Relaxed structures: IrTe6I3

In IrTe6I3, one Ir atom in 4 was replaced by Fe, Ru or Pt. All runs used one cell of 40 atoms, in which the atoms and the lattice relaxed.

IrTe6I3 (R-3c), relaxed in r2SCAN+rVV10 (VASP):
{"group": "R-3c", "cell": {"a": 15.49, "c": 10.015}, "sites": [["I", "18e", 0, 0.2686, 0.75], ["Ir", "6a", 0, 0, 0.25], ["Te", "36f", 0.0685, 0.1631, 0.096]]}

IrTe6I3 (R-3c), relaxed in rev-vdW-DF2 (VASP):
{"group": "R-3c", "cell": {"a": 15.409, "c": 10.052}, "sites": [["I", "18e", 0, 0.2714, 0.75], ["Ir", "6a", 0, 0, 0.25], ["Te", "36f", 0.0688, 0.1647, 0.0967]]}

Fe substituting for Ir in IrTe6I3 (R-3c), 1 in 4, spin-polarized, relaxed in r2SCAN+rVV10 (VASP):
{"group": "R32", "cell": {"a": 15.508, "c": 19.938}, "sites": [["Fe", "3a", 0, 0, 0], ["I", "9d", 0, 0.2693, 0], ["I", "9e", 0, 0.2681, 0.5], ["I", "18f", 0.0037, 0.7337, 0.7493], ["Ir", "3b", 0, 0, 0.5], ["Ir", "6c", 0, 0, 0.2484], ["Te", "18f", 0.0679, 0.1623, 0.829], ["Te", "18f", 0.068, 0.904, 0.0752], ["Te", "18f", 0.0684, 0.9056, 0.5774], ["Te", "18f", 0.0686, 0.1629, 0.3261]]}

Fe substituting for Ir in IrTe6I3 (R-3c), 1 in 4, spin-polarized, relaxed in rev-vdW-DF2 (VASP):
{"group": "R32", "cell": {"a": 15.407, "c": 20.021}, "sites": [["Fe", "3a", 0, 0, 0], ["I", "9d", 0, 0.2725, 0], ["I", "9e", 0, 0.2711, 0.5], ["I", "18f", 0.0034, 0.7306, 0.7491], ["Ir", "3b", 0, 0, 0.5], ["Ir", "6c", 0, 0, 0.2486], ["Te", "18f", 0.0675, 0.9042, 0.0739], ["Te", "18f", 0.0683, 0.1642, 0.8284], ["Te", "18f", 0.0687, 0.904, 0.5769], ["Te", "18f", 0.0687, 0.1647, 0.3259]]}

Ru substituting for Ir in IrTe6I3 (R-3c), 1 in 4, relaxed in r2SCAN+rVV10 (VASP):
{"group": "R32", "cell": {"a": 15.446, "c": 20.044}, "sites": [["I", "9d", 0, 0.2715, 0], ["I", "9e", 0, 0.2699, 0.5], ["I", "18f", 0.0034, 0.7313, 0.7485], ["Ir", "3b", 0, 0, 0.5], ["Ir", "6c", 0, 0, 0.2503], ["Ru", "3a", 0, 0, 0], ["Te", "18f", 0.0677, 0.1627, 0.8267], ["Te", "18f", 0.0679, 0.9057, 0.0765], ["Te", "18f", 0.0693, 0.9058, 0.5769], ["Te", "18f", 0.0695, 0.1636, 0.3269]]}

Ru substituting for Ir in IrTe6I3 (R-3c), 1 in 4, relaxed in rev-vdW-DF2 (VASP):
{"group": "R32", "cell": {"a": 15.361, "c": 20.109}, "sites": [["I", "9d", 0, 0.2746, 0], ["I", "9e", 0, 0.273, 0.5], ["I", "18f", 0.0038, 0.7283, 0.7481], ["Ir", "3b", 0, 0, 0.5], ["Ir", "6c", 0, 0, 0.2504], ["Ru", "3a", 0, 0, 0], ["Te", "18f", 0.0682, 0.1646, 0.8263], ["Te", "18f", 0.0683, 0.9048, 0.0761], ["Te", "18f", 0.0696, 0.9043, 0.5765], ["Te", "18f", 0.0698, 0.1653, 0.3266]]}

Pt substituting for Ir in IrTe6I3 (R-3c), 1 in 4, relaxed in r2SCAN+rVV10 (VASP):
{"group": "R32", "cell": {"a": 15.474, "c": 20.071}, "sites": [["I", "9d", 0, 0.2678, 0], ["I", "9e", 0, 0.2702, 0.5], ["I", "18f", 0.0025, 0.7314, 0.749], ["Ir", "3b", 0, 0, 0.5], ["Ir", "6c", 0, 0, 0.2503], ["Pt", "3a", 0, 0, 0], ["Te", "18f", 0.0679, 0.1629, 0.3271], ["Te", "18f", 0.0682, 0.9052, 0.5765], ["Te", "18f", 0.0685, 0.9029, 0.078], ["Te", "18f", 0.069, 0.163, 0.8261]]}

Pt substituting for Ir in IrTe6I3 (R-3c), 1 in 4, relaxed in rev-vdW-DF2 (VASP):
{"group": "R32", "cell": {"a": 15.39, "c": 20.138}, "sites": [["I", "9d", 0, 0.2708, 0], ["I", "9e", 0, 0.273, 0.5], ["I", "18f", 0.0027, 0.7286, 0.749], ["Ir", "3b", 0, 0, 0.5], ["Ir", "6c", 0, 0, 0.2501], ["Pt", "3a", 0, 0, 0], ["Te", "18f", 0.0683, 0.1646, 0.3267], ["Te", "18f", 0.0686, 0.9039, 0.5762], ["Te", "18f", 0.069, 0.9014, 0.0775], ["Te", "18f", 0.0693, 0.1646, 0.8259]]}
